Relaxed structures: TaMoS4

In strained TaMoS4, one Mo atom in 4 was replaced by V, Cr or W. All runs used one cell of 24 atoms, in which the atoms and the lattice normal to the strained plane relaxed.

V substituting for Mo in TaMoS4 (P-6m2), under +1% of biaxial strain in the (0001) plane, 1 in 4, relaxed in PBE+D3(BJ):
{"group": "P-6m2", "cell": {"a": 6.521, "c": 11.915}, "sites": [["Mo", "3k", 0.5, 0.0001, 0.5], ["S", "2g", 0, 0, 0.1325], ["S", "2i", "2/3", "1/3", 0.3726], ["S", "6n", 0, 0.5, 0.1327], ["S", "6n", 0.1636, 0.3273, 0.3751], ["Ta", "1e", "2/3", "1/3", 0], ["Ta", "3j", 0.1667, 0.3334, 0], ["V", "1b", 0, 0, 0.5]]}

Cr substituting for Mo in TaMoS4 (P-6m2), under +1% of biaxial strain in the (0001) plane, 1 in 4, relaxed in PBE+D3(BJ) (doubtful):
{"group": "P-6m2", "cell": {"a": 6.521, "c": 11.936}, "sites": [["Cr", "1b", 0, 0, 0.5], ["Mo", "3k", 0.5006, 0.0012, 0.5], ["S", "2g", 0, 0, 0.1321], ["S", "2i", "2/3", "1/3", 0.3716], ["S", "6n", 0, 0.5, 0.1325], ["S", "6n", 0.1614, 0.3228, 0.3757], ["Ta", "1e", "2/3", "1/3", 0], ["Ta", "3j", 0.1669, 0.3337, 0]]}

W substituting for Mo in TaMoS4 (P-6m2), under +1% of biaxial strain in the (0001) plane, 1 in 4, relaxed in PBE+D3(BJ):
{"group": "P-6m2", "cell": {"a": 6.521, "c": 11.991}, "sites": [["Mo", "3k", 0.5006, 0.0011, 0.5], ["S", "2g", 0, 0, 0.1317], ["S", "2i", "2/3", "1/3", 0.3724], ["S", "6n", 0.1663, 0.3327, 0.3725], ["S", "6n", 0.5, 0, 0.1318], ["Ta", "1e", "2/3", "1/3", 0], ["Ta", "3j", 0.1667, 0.3334, 0], ["W", "1b", 0, 0, 0.5]]}
